Relaxed structures: Hf2TaSe3Te3

In Hf2TaSe3Te3, a fraction x of the Ta atoms was replaced by Nb. Every composition used one cell of 18 atoms with 2 of these sites, and the atoms and the lattice relaxed.

Hf2TaSe3Te3 (P1), relaxed in r2SCAN+D3(BJ):
18
Lattice="0.0014 7.5204 -0.0004 7.3662 1.8815 -0.1001 -4.4235 1.8797 -8.7293" pbc="T T T"
Te -1.817 5.64 -7.539
Te -1.816 9.4 -7.54
Te 1.908 5.642 -6.963
Te 1.909 9.402 -6.963
Ta -2.895 3.76 -5.757
Ta -2.894 7.52 -5.757
Se -0.528 3.76 -4.618
Se -0.528 7.52 -4.618
Se 3.536 3.762 -4.302
Se 3.537 7.522 -4.302
Hf -1.457 1.88 -3.009
Hf -1.456 5.64 -3.01
Se 0.889 1.88 -1.701
Se 0.89 5.64 -1.701
Te 4.751 1.881 -1.273
Te 4.752 5.641 -1.273
Hf 0.021 3.76 -0.056
Hf 0.021 7.52 -0.056

Hf2TaSe3Te3 (P1), relaxed in rVV10:
18
Lattice="0.0011 7.6072 -0.001 7.3843 1.9028 -0.0685 -4.4736 1.9023 -8.8371" pbc="T T T"
Te -1.837 5.706 -7.631
Te -1.837 9.509 -7.631
Te 1.857 5.707 -7.016
Te 1.857 9.51 -7.017
Ta -2.929 3.804 -5.811
Ta -2.928 7.608 -5.812
Se -0.513 3.804 -4.682
Se -0.513 7.607 -4.683
Se 3.487 3.805 -4.304
Se 3.488 7.609 -4.305
Hf -1.471 1.902 -3.057
Hf -1.471 5.706 -3.057
Se 0.914 1.902 -1.732
Se 0.915 5.706 -1.732
Te 4.732 1.902 -1.259
Te 4.733 5.706 -1.259
Hf 0.022 3.804 -0.064
Hf 0.022 7.607 -0.064

Hf2NbSe3Te3 (P1), relaxed in r2SCAN+D3(BJ):
18
Lattice="0.0006 7.5102 -0.0006 7.3488 1.8781 -0.0953 -4.419 1.8779 -8.7338" pbc="T T T"
Te -1.806 5.633 -7.555
Te -1.805 9.388 -7.556
Te 1.877 5.633 -6.963
Te 1.878 9.388 -6.963
Nb -2.9 3.756 -5.768
Nb -2.9 7.511 -5.769
Se -0.509 3.755 -4.611
Se -0.509 7.51 -4.611
Se 3.514 3.756 -4.283
Se 3.515 7.511 -4.284
Hf -1.458 1.878 -3.031
Hf -1.457 5.633 -3.032
Se 0.885 1.878 -1.694
Se 0.885 5.633 -1.695
Te 4.742 1.878 -1.27
Te 4.742 5.633 -1.27
Hf 0.026 3.755 -0.047
Hf 0.027 7.51 -0.047

Hf2NbSe3Te3 (P1), relaxed in rVV10:
18
Lattice="0.0002 7.5983 -0.0009 7.3846 1.8998 -0.0724 -4.4692 1.9005 -8.8294" pbc="T T T"
Te -1.823 5.7 -7.637
Te -1.823 9.499 -7.637
Te 1.843 5.699 -7.013
Te 1.843 9.499 -7.013
Nb -2.932 3.8 -5.817
Nb -2.932 7.599 -5.817
Se -0.496 3.8 -4.669
Se -0.495 7.599 -4.67
Se 3.481 3.8 -4.29
Se 3.481 7.599 -4.29
Hf -1.476 1.9 -3.075
Hf -1.476 5.699 -3.076
Se 0.91 1.9 -1.725
Se 0.91 5.699 -1.725
Te 4.74 1.9 -1.26
Te 4.74 5.699 -1.261
Hf 0.031 3.799 -0.051
Hf 0.031 7.598 -0.052
